Relaxed structures: NaNO2

A uniaxial stress strained NaNO2 along [010]. Positive strain is tensile. The atoms and the rest of the lattice relaxed, so that the only stress is the imposed one.

NaNO2 (Imm2), relaxed in PBE+D3 (Quantum ESPRESSO):
{"group": "Imm2", "cell": {"a": 3.577, "b": 5.462, "c": 5.551}, "sites": [["N", "2a", 0, 0, 0.1251], ["Na", "2a", 0, 0, 0.5829], ["O", "4d", 0, 0.1952, 0.0016]]}

NaNO2 (Imm2), -1% uniaxial strain along [010], relaxed in PBE (VASP):
{"group": "Imm2", "cell": {"a": 3.662, "b": 5.42, "c": 5.616}, "sites": [["N", "2a", 0, 0, 0.1237], ["Na", "2a", 0, 0, 0.5858], ["O", "4d", 0, 0.1974, 0.0008]]}

NaNO2 (Imm2), -1% uniaxial strain along [010], relaxed in PBE+D3 (Quantum ESPRESSO):
{"group": "Imm2", "cell": {"a": 3.602, "b": 5.407, "c": 5.557}, "sites": [["N", "2a", 0, 0, 0.125], ["Na", "2a", 0, 0, 0.583], ["O", "4d", 0, 0.1972, 0.0016]]}

NaNO2 (Imm2), -1% uniaxial strain along [010], relaxed in PBEsol+D3 (SIESTA):
{"group": "Imm2", "cell": {"a": 3.526, "b": 5.352, "c": 5.461}, "sites": [["N", "2a", 0, 0, 0.1266], ["Na", "2a", 0, 0, 0.5871], ["O", "4d", 0, 0.2, 0.9987]]}

NaNO2 (Imm2), +1% uniaxial strain along [010], relaxed in PBE (VASP):
{"group": "Imm2", "cell": {"a": 3.625, "b": 5.53, "c": 5.601}, "sites": [["N", "2a", 0, 0, 0.124], ["Na", "2a", 0, 0, 0.5853], ["O", "4d", 0, 0.1936, 0.0009]]}

NaNO2 (Imm2), +1% uniaxial strain along [010], relaxed in PBE+D3 (Quantum ESPRESSO):
{"group": "Imm2", "cell": {"a": 3.554, "b": 5.517, "c": 5.544}, "sites": [["N", "2a", 0, 0, 0.1252], ["Na", "2a", 0, 0, 0.5828], ["O", "4d", 0, 0.1933, 0.0015]]}

NaNO2 (Imm2), +1% uniaxial strain along [010], relaxed in PBEsol+D3 (SIESTA):
{"group": "Imm2", "cell": {"a": 3.474, "b": 5.46, "c": 5.45}, "sites": [["N", "2a", 0, 0, 0.1269], ["Na", "2a", 0, 0, 0.5867], ["O", "4d", 0, 0.1961, 0.9988]]}

NaNO2 (Imm2), +2% uniaxial strain along [010], relaxed in PBE (VASP):
{"group": "Imm2", "cell": {"a": 3.61, "b": 5.585, "c": 5.591}, "sites": [["N", "2a", 0, 0, 0.1242], ["Na", "2a", 0, 0, 0.5851], ["O", "4d", 0, 0.1917, 0.0009]]}

NaNO2 (Imm2), +2% uniaxial strain along [010], relaxed in PBE+D3 (Quantum ESPRESSO):
{"group": "Imm2", "cell": {"a": 3.533, "b": 5.571, "c": 5.536}, "sites": [["N", "2a", 0, 0, 0.1254], ["Na", "2a", 0, 0, 0.5827], ["O", "4d", 0, 0.1915, 0.0015]]}

NaNO2 (Imm2), +2% uniaxial strain along [010], relaxed in PBEsol+D3 (SIESTA):
{"group": "Imm2", "cell": {"a": 3.449, "b": 5.514, "c": 5.443}, "sites": [["N", "2a", 0, 0, 0.1271], ["Na", "2a", 0, 0, 0.5865], ["O", "4d", 0, 0.1942, 0.9988]]}

NaNO2 (Imm2), +2% uniaxial strain along [010], other dimensions held, relaxed in PBE (VASP):
{"group": "Imm2", "cell": {"a": 3.642, "b": 5.585, "c": 5.609}, "sites": [["N", "2a", 0, 0, 0.124], ["Na", "2a", 0, 0, 0.5849], ["O", "4d", 0, 0.1918, 0.0011]]}

NaNO2 (Imm2), +2% uniaxial strain along [010], other dimensions held, relaxed in PBE+D3 (Quantum ESPRESSO):
{"group": "Imm2", "cell": {"a": 3.577, "b": 5.571, "c": 5.551}, "sites": [["N", "2a", 0, 0, 0.1252], ["Na", "2a", 0, 0, 0.5823], ["O", "4d", 0, 0.1916, 0.0018]]}

NaNO2 (Imm2), +2% uniaxial strain along [010], other dimensions held, relaxed in PBEsol+D3 (SIESTA):
{"group": "Imm2", "cell": {"a": 3.498, "b": 5.514, "c": 5.456}, "sites": [["N", "2a", 0, 0, 0.127], ["Na", "2a", 0, 0, 0.586], ["O", "4d", 0, 0.1944, 0.9991]]}
